Relaxed structures: MoCr4Ir

One point defect at a time was put into MoCr4Ir: Ir-on-Cr antisite; Mo vacancy; Mo-on-Ir antisite. The perfect cell has 24 atoms. Its lattice was held, and the atoms relaxed.

MoCr4Ir (F-43m), relaxed in r2SCAN (VASP):
{"group": "F-43m", "cell": {"a": 6.681}, "sites": [["Cr", "16e", 0.1265, 0.1265, 0.6265], ["Ir", "4c", 0.25, 0.25, 0.25], ["Mo", "4a", 0, 0, 0]]}

A neutral Ir-on-Cr antisite in MoCr4Ir (F-43m), 24-atom cell, relaxed in r2SCAN (VASP):
{"group": "R3m", "cell": {"a": 9.448, "c": 11.572}, "sites": [["Cr", "9b", 0.0015, 0.5008, 0.373], ["Cr", "9b", 0.0861, 0.1723, 0.5477], ["Cr", "9b", 0.1712, 0.0856, 0.2023], ["Cr", "18c", 0.0846, 0.4161, 0.5418], ["Ir", "3a", 0, 0, 0.3749], ["Ir", "3a", 0, 0, 0.7512], ["Ir", "9b", 0.003, 0.5015, 0.7507], ["Mo", "3a", 0, 0, 0.9999], ["Mo", "9b", 0.0034, 0.5017, 0.0007]]}

A neutral Ir-on-Cr antisite in MoCr4Ir (F-43m), 24-atom cell, relaxed in PBEsol (VASP):
{"group": "R3m", "cell": {"a": 9.414, "c": 11.53}, "sites": [["Cr", "9b", 0.0013, 0.5006, 0.3733], ["Cr", "9b", 0.0856, 0.1712, 0.5473], ["Cr", "9b", 0.1704, 0.0852, 0.2024], ["Cr", "18c", 0.0846, 0.4162, 0.5418], ["Ir", "3a", 0, 0, 0.3748], ["Ir", "3a", 0, 0, 0.751], ["Ir", "9b", 0.0028, 0.5014, 0.7506], ["Mo", "3a", 0, 0, 0.9997], ["Mo", "9b", 0.0031, 0.5016, 0.0008]]}

A neutral Mo vacancy in MoCr4Ir (F-43m), 24-atom cell, relaxed in r2SCAN (VASP):
{"group": "P-43m", "cell": {"a": 6.681}, "sites": [["Cr", "4e", 0.3726, 0.3726, 0.6274], ["Cr", "12i", 0.125, 0.125, 0.6284], ["Ir", "4e", 0.2474, 0.2474, 0.2474], ["Mo", "3c", 0, 0.5, 0.5]]}

A neutral Mo vacancy in MoCr4Ir (F-43m), 24-atom cell, relaxed in PBEsol (VASP):
{"group": "P-43m", "cell": {"a": 6.657}, "sites": [["Cr", "4e", 0.3729, 0.3729, 0.6271], ["Cr", "12i", 0.1254, 0.1254, 0.6281], ["Ir", "4e", 0.2485, 0.2485, 0.2485], ["Mo", "3c", 0, 0.5, 0.5]]}

A neutral Mo-on-Ir antisite in MoCr4Ir (F-43m), 24-atom cell, relaxed in r2SCAN (VASP):
{"group": "P-43m", "cell": {"a": 6.681}, "sites": [["Cr", "4e", 0.378, 0.378, 0.378], ["Cr", "12i", 0.1254, 0.1254, 0.3777], ["Ir", "3c", 0, 0.5, 0.5], ["Mo", "1a", 0, 0, 0], ["Mo", "4e", 0.2495, 0.2495, 0.7505]]}

A neutral Mo-on-Ir antisite in MoCr4Ir (F-43m), 24-atom cell, relaxed in PBEsol (VASP):
{"group": "P-43m", "cell": {"a": 6.657}, "sites": [["Cr", "4e", 0.3775, 0.3775, 0.3775], ["Cr", "12i", 0.1251, 0.1251, 0.3771], ["Ir", "3c", 0, 0.5, 0.5], ["Mo", "1a", 0, 0, 0], ["Mo", "4e", 0.2498, 0.2498, 0.7502]]}
